Relaxed structures: CsTlPb2F6

Biaxial strain was applied to CsTlPb2F6 in the (0001) plane. Positive strain is tensile. Indices refer to the conventional cell of the ordered crystal (R3). The atoms and the rest of the lattice relaxed, so that the only stress is the imposed one.

CsTlPb2F6 (R3), -1% biaxial strain in the (0001) plane, relaxed in PBE (VASP):
{"group": "R3", "cell": {"a": 6.829, "c": 16.655}, "sites": [["Cs", "3a", 0, 0, 0.7389], ["F", "9b", 0.024, 0.5901, 0.2504], ["F", "9b", 0.0396, 0.4594, 0.7578], ["Pb", "3a", 0, 0, 0.495], ["Pb", "3a", 0, 0, 0.9923], ["Tl", "3a", 0, 0, 0.2197]]}

CsTlPb2F6 (R3), -0.5% biaxial strain in the (0001) plane, relaxed in PBE (VASP):
{"group": "R3", "cell": {"a": 6.863, "c": 16.522}, "sites": [["Cs", "3a", 0, 0, 0.7393], ["F", "9b", 0.0257, 0.5897, 0.2502], ["F", "9b", 0.0418, 0.4595, 0.758], ["Pb", "3a", 0, 0, 0.4944], ["Pb", "3a", 0, 0, 0.9921], ["Tl", "3a", 0, 0, 0.2201]]}

CsTlPb2F6 (R3), +0.5% biaxial strain in the (0001) plane, relaxed in PBE (VASP):
{"group": "R3", "cell": {"a": 6.932, "c": 16.291}, "sites": [["Cs", "3a", 0, 0, 0.74], ["F", "9b", 0.0288, 0.5882, 0.2498], ["F", "9b", 0.046, 0.46, 0.7583], ["Pb", "3a", 0, 0, 0.4936], ["Pb", "3a", 0, 0, 0.9917], ["Tl", "3a", 0, 0, 0.2206]]}

CsTlPb2F6 (R3), +1% biaxial strain in the (0001) plane, relaxed in PBE (VASP):
{"group": "R3", "cell": {"a": 6.967, "c": 16.185}, "sites": [["Cs", "3a", 0, 0, 0.7404], ["F", "9b", 0.0303, 0.5872, 0.2496], ["F", "9b", 0.048, 0.4604, 0.7585], ["Pb", "3a", 0, 0, 0.4932], ["Pb", "3a", 0, 0, 0.9916], ["Tl", "3a", 0, 0, 0.2209]]}

CsTlPb2F6 (R3), +1% biaxial strain in the (0001) plane, other dimensions held, relaxed in PBE (VASP):
{"group": "R3", "cell": {"a": 6.967, "c": 16.381}, "sites": [["Cs", "3a", 0, 0, 0.7399], ["F", "9b", 0.0286, 0.584, 0.2497], ["F", "9b", 0.0467, 0.4618, 0.7585], ["Pb", "3a", 0, 0, 0.4945], ["Pb", "3a", 0, 0, 0.9922], ["Tl", "3a", 0, 0, 0.2189]]}
